Relaxed structures: Rh3Pt

One point defect at a time was put into Rh3Pt: Rh vacancy; Pt vacancy; Rh-on-Pt antisite. The perfect cell has 24 atoms. Its lattice was held, and the atoms relaxed.

A neutral Rh vacancy in Rh3Pt (P63/mmc), 24-atom cell, relaxed in r2SCAN:
23
Lattice="2.7112 -4.6959 -4.4505 -5.4224 0 -4.4505 2.7112 4.6959 -4.4505" pbc="T T T"
Rh -1.331 -0.786 -9.985
Rh 1.33 -0.779 -9.976
Rh 0.007 1.557 -10.022
Rh -1.345 -3.889 -7.789
Pt -2.657 -1.567 -7.795
Pt 2.657 -1.567 -7.782
Rh -1.316 0.737 -7.789
Rh 1.316 0.737 -7.788
Rh 4.072 0.775 -7.793
Rh -2.699 3.136 -7.768
Pt 0 3.13 -7.788
Pt -0.006 -3.106 -5.608
Rh 2.711 -3.134 -5.563
Rh -4.06 -0.771 -5.57
Rh -1.33 -0.779 -5.601
Rh 1.331 -0.786 -5.592
Rh -0.007 1.557 -5.555
Pt 2.711 1.55 -5.563
Rh 1.349 3.925 -5.557
Pt -2.705 1.59 -5.518
Rh -0.013 -1.56 -3.359
Rh -1.367 0.807 -3.337
Rh 1.35 0.775 -3.334

A neutral Rh vacancy in Rh3Pt (P63/mmc), 24-atom cell, relaxed in PBEsol:
23
Lattice="2.6979 -4.673 -4.422 -5.3959 0 -4.422 2.6979 4.673 -4.422" pbc="T T T"
Rh 0.008 1.549 -9.956
Rh -1.326 -0.783 -9.926
Rh 1.324 -0.775 -9.917
Rh -1.342 -3.875 -7.739
Pt -2.648 -1.559 -7.744
Pt 2.648 -1.559 -7.733
Rh -1.315 0.741 -7.738
Rh 1.315 0.741 -7.739
Rh 4.05 0.772 -7.742
Rh -2.687 3.12 -7.721
Pt 0 3.116 -7.738
Pt -0.005 -3.091 -5.571
Rh -1.324 -0.775 -5.56
Rh 1.326 -0.783 -5.551
Rh 2.698 -3.117 -5.527
Rh -4.042 -0.769 -5.534
Rh -0.008 1.549 -5.521
Pt 2.698 1.545 -5.527
Pt -2.693 1.581 -5.484
Rh 1.344 3.904 -5.521
Rh -0.011 -1.553 -3.334
Rh -1.356 0.798 -3.316
Rh 1.346 0.772 -3.313

A neutral Pt vacancy in Rh3Pt (P63/mmc), 24-atom cell, relaxed in r2SCAN:
{"group": "R32", "cell": {"a": 9.392, "c": 13.352}, "sites": [["Pt", "6c", 0, 0, 0.3325], ["Pt", "9e", 0, 0.3337, 0.5], ["Rh", "9d", 0, 0.501, 0], ["Rh", "9e", 0, 0.8293, 0.5], ["Rh", "18f", 0.0001, 0.8365, 0.1624], ["Rh", "18f", 0.0077, 0.5048, 0.6662]]}

A neutral Pt vacancy in Rh3Pt (P63/mmc), 24-atom cell, relaxed in PBEsol:
{"group": "R32", "cell": {"a": 9.346, "c": 13.266}, "sites": [["Pt", "6c", 0, 0, 0.3325], ["Pt", "9e", 0, 0.334, 0.5], ["Rh", "9d", 0, 0.5012, 0], ["Rh", "9e", 0, 0.83, 0.5], ["Rh", "18f", 0.0001, 0.8363, 0.837], ["Rh", "18f", 0.0066, 0.5042, 0.6663]]}

A neutral Rh-on-Pt antisite in Rh3Pt (P63/mmc), 24-atom cell, relaxed in r2SCAN:
{"group": "R32", "cell": {"a": 9.392, "c": 13.352}, "sites": [["Pt", "6c", 0, 0, 0.3328], ["Pt", "9e", 0, 0.3331, 0.5], ["Rh", "3a", 0, 0, 0], ["Rh", "9d", 0, 0.5012, 0], ["Rh", "9e", 0, 0.8322, 0.5], ["Rh", "18f", 0.0001, 0.8331, 0.8349], ["Rh", "18f", 0.0017, 0.5019, 0.6665]]}

A neutral Rh-on-Pt antisite in Rh3Pt (P63/mmc), 24-atom cell, relaxed in PBEsol:
{"group": "R32", "cell": {"a": 9.346, "c": 13.266}, "sites": [["Pt", "6c", 0, 0, 0.3329], ["Pt", "9e", 0, 0.3332, 0.5], ["Rh", "3a", 0, 0, 0], ["Rh", "9d", 0, 0.5011, 0], ["Rh", "9e", 0, 0.8323, 0.5], ["Rh", "18f", 0, 0.8331, 0.8347], ["Rh", "18f", 0.0016, 0.5018, 0.6665]]}
